Relaxed structures: Hf2TiC3

In Hf2TiC3, every Ti atom was replaced by Zr or Ta. Each began in the structure of Hf2TiC3, and the atoms and the lattice relaxed within its symmetry.

Hf2TiC3 (P-3m1), relaxed in LDA (GPAW):
{"group": "P-3m1", "cell": {"a": 3.175, "c": 7.739}, "sites": [["C", "1b", 0, 0, 0.5], ["C", "2d", "1/3", "2/3", 0.8447], ["Hf", "2d", "1/3", "2/3", 0.3273], ["Ti", "1a", 0, 0, 0]]}

Hf2TiC3 (P-3m1), relaxed in MS2 (VASP):
{"group": "P-3m1", "cell": {"a": 3.203, "c": 7.815}, "sites": [["C", "1b", 0, 0, 0.5], ["C", "2d", "1/3", "2/3", 0.8433], ["Hf", "2d", "1/3", "2/3", 0.328], ["Ti", "1a", 0, 0, 0]]}

Hf2TaC3 (P-3m1), relaxed in LDA (GPAW):
{"group": "P-3m1", "cell": {"a": 3.193, "c": 7.839}, "sites": [["C", "1b", 0, 0, 0.5], ["C", "2d", "1/3", "2/3", 0.8416], ["Hf", "2d", "1/3", "2/3", 0.3313], ["Ta", "1a", 0, 0, 0]]}

Hf2TaC3 (P-3m1), relaxed in MS2 (VASP):
{"group": "P-3m1", "cell": {"a": 3.216, "c": 7.897}, "sites": [["C", "1b", 0, 0, 0.5], ["C", "2d", "1/3", "2/3", 0.8407], ["Hf", "2d", "1/3", "2/3", 0.3314], ["Ta", "1a", 0, 0, 0]]}

Hf2ZrC3 (P-3m1), held on the lattice of Hf2TiC3, relaxed in PBEsol (VASP):
{"group": "P-3m1", "cell": {"a": 3.194, "c": 7.785}, "sites": [["C", "1b", 0, 0, 0.5], ["C", "2d", "1/3", "2/3", 0.8303], ["Hf", "2d", "1/3", "2/3", 0.3346], ["Zr", "1a", 0, 0, 0]]}
